Ti8HfVGe6 (I-42m)

This crystal was built from Ti4VGe3 (I4/mcm) by replacing 50% of the V by Hf in an ordered pattern.

The geometry is from r2SCAN (VASP, 500 eV cutoff) under symmetry constraints. Values from PBEsol (GPAW) and the machine-learned potential PET-OMat-S follow a separate relaxation.

Computing times, on virtual CPUs of a shared Intel Xeon server
Method | k-points | One run
r2SCAN (VASP) | 7×7×7 | not given
r2SCAN (GPAW) | 7×7×7 | 12 min on 8 CPUs
PBEsol (GPAW) | 7×7×7 | 4.7 min on 8 CPUs
MVS (VASP) | 7×7×7 | not given
PET-OMat-S | n/a | under 1 s on 1 CPU
One run is the wall time to compute the 16-atom cell from scratch, at fixed geometry with those k-points, plus any analysis of its bands, orbitals and charges, which differs between methods.

The density of states is a broadened average over interpolated bands, and can be 20% or more from the value at the Fermi level itself. The k-mesh alone can make changes of about 3% in the density of states, so its trend here is hardly resolved.

The crystal is tetragonal (I-42m). Its primitive cell in extended XYZ format, in Å:
16
Lattice="0 2.5526 -7.0826 0 2.5526 7.0826 7.0826 -2.5526 0" pbc="T T T"
Ti 2.118 2.559 -1.003
Ti 4.964 0.006 1.003
Ti 6.079 -0.006 -2.118
Ti 1.003 2.546 2.118
Ti 6.079 -0.006 -4.964
Ti 1.003 2.546 4.964
Ti 4.964 2.559 -1.003
Ti 2.118 0.006 1.003
Hf 3.541 1.276 3.541
V 3.541 1.276 -3.541
Ge 0 3.829 0
Ge 0 1.276 0
Ge 5.846 -0.083 3.541
Ge 1.236 2.469 -3.541
Ge 3.541 2.636 1.236
Ge 3.541 0.083 -1.236

At 0 K, PET-OMat-S finds no imaginary vibration at the zone centre.

Method | Formation energy (eV/atom) | Volume per atom (Å³) | Bulk modulus (GPa) | Density of states within 0.4 eV of E_F (states/eV per atom)
r2SCAN | −0.678 | 16.01 | n/a | 0.78
PBEsol | −0.687 | 15.65 | n/a | 0.89
PET-OMat-S | −0.623 | 16.18 | 129 | n/a

It has no band gap in r2SCAN, and the states at the Fermi level are mainly Ti d.